Relaxed structures: SnGe7

Shear strain was applied to SnGe7 between [010] and [100]. The strain is the decrease of the right angle between them, in hundredths of a radian. Indices refer to the conventional cell of the ordered crystal (Cm). On the cubic axes of the simpler crystal in which Ge and Sn aren't told apart, [010] is of the type <110> and [100] is of the type <332>. Only the atoms relaxed in the strained cells.

SnGe7 (Cm), relaxed in PBE (GPAW):
{"group": "Cm", "cell": {"a": 13.776, "b": 4.155, "c": 7.211, "beta": 99.97}, "sites": [["Ge", "2a", 0.0005, 0, 0.0001], ["Ge", "2a", 0.0639, 0.5, 0.1748], ["Ge", "2a", 0.068, 0, 0.7038], ["Ge", "2a", 0.2481, 0.5, 0.2444], ["Ge", "2a", 0.2517, 0, 0.7548], ["Ge", "2a", 0.3031, 0, 0.4344], ["Ge", "2a", 0.3151, 0.5, 0.9378], ["Sn", "2a", 0.4996, 0, 0.5001]]}

SnGe7 (Cm), relaxed in TPSS (VASP):
{"group": "Cm", "cell": {"a": 13.737, "b": 4.142, "c": 7.19, "beta": 99.96}, "sites": [["Ge", "2a", 0.0005, 0, 0.0001], ["Ge", "2a", 0.0639, 0.5, 0.1747], ["Ge", "2a", 0.068, 0, 0.7039], ["Ge", "2a", 0.248, 0.5, 0.2442], ["Ge", "2a", 0.2518, 0, 0.7548], ["Ge", "2a", 0.3029, 0, 0.4343], ["Ge", "2a", 0.3152, 0.5, 0.9377], ["Sn", "2a", 0.4996, 0, 0.5002]]}

SnGe7 (Cm), +2.25% shear strain between [010] and [100], relaxed in PBE (GPAW):
8
Lattice="-2.1549 -6.9115 0.0001 1.9999 -6.8648 0.0001 0.014 1.2478 7.1019" pbc="T T T"
Ge -2.149 -6.905 0
Ge -0.031 -2.47 0.442
Ge -0.109 -10.002 1.742
Ge -0.143 -12.47 2.104
Sn -0.063 -6.27 3.55
Ge -0.107 -8.896 4.017
Ge -0.029 -2.528 5.366
Ge -0.058 -4.978 5.861

SnGe7 (Cm), +2.25% shear strain between [010] and [100], relaxed in TPSS (VASP):
8
Lattice="-2.1484 -6.8918 0.0003 1.9939 -6.8451 0.0003 0.014 1.244 7.0816" pbc="T T T"
Ge -0.031 -2.461 0.441
Ge -0.109 -9.973 1.737
Ge -0.142 -12.434 2.097
Sn -0.063 -6.252 3.54
Ge -0.107 -8.872 4.006
Ge -0.03 -2.521 5.352
Ge -0.058 -4.964 5.844
Ge -2.129 -5.641 7.081

SnGe7 (Cm), +4.5% shear strain between [010] and [100], relaxed in PBE (GPAW):
8
Lattice="-2.2324 -6.9349 0.0001 1.9224 -6.8414 0.0001 0.0281 1.2478 7.1019" pbc="T T T"
Ge -2.221 -6.928 0
Ge -0.063 -2.47 0.442
Ge -0.218 -10.002 1.742
Ge -0.286 -12.47 2.104
Sn -0.127 -6.27 3.551
Ge -0.214 -8.896 4.017
Ge -0.059 -2.527 5.366
Ge -0.116 -4.977 5.861

SnGe7 (Cm), +4.5% shear strain between [010] and [100], relaxed in TPSS (VASP):
8
Lattice="-2.2257 -6.9151 0.0003 1.9166 -6.8218 0.0003 0.028 1.244 7.0816" pbc="T T T"
Ge -2.214 -6.908 0
Ge -0.063 -2.461 0.441
Ge -0.217 -9.973 1.737
Ge -0.284 -12.434 2.097
Sn -0.125 -6.252 3.54
Ge -0.215 -8.872 4.006
Ge -0.06 -2.52 5.352
Ge -0.116 -4.964 5.844

SnGe7 (Cm), +6.75% shear strain between [010] and [100], relaxed in PBE (GPAW):
8
Lattice="-2.3099 -6.9583 0.0001 1.8449 -6.818 0.0001 0.0421 1.2478 7.1019" pbc="T T T"
Ge -2.293 -6.952 0
Ge -0.094 -2.47 0.442
Ge -0.327 -10.002 1.742
Ge -0.429 -12.47 2.104
Sn -0.19 -6.27 3.551
Ge -0.322 -8.896 4.016
Ge -0.088 -2.527 5.366
Ge -0.174 -4.977 5.861

SnGe7 (Cm), +6.75% shear strain between [010] and [100], relaxed in TPSS (VASP):
8
Lattice="-2.3029 -6.9384 0.0003 1.8394 -6.7985 0.0003 0.042 1.244 7.0816" pbc="T T T"
Ge -2.285 -6.932 0
Ge -0.094 -2.461 0.441
Ge -0.326 -9.973 1.737
Ge -0.426 -12.434 2.097
Sn -0.188 -6.253 3.541
Ge -0.323 -8.872 4.006
Ge -0.089 -2.52 5.352
Ge -0.173 -4.963 5.844
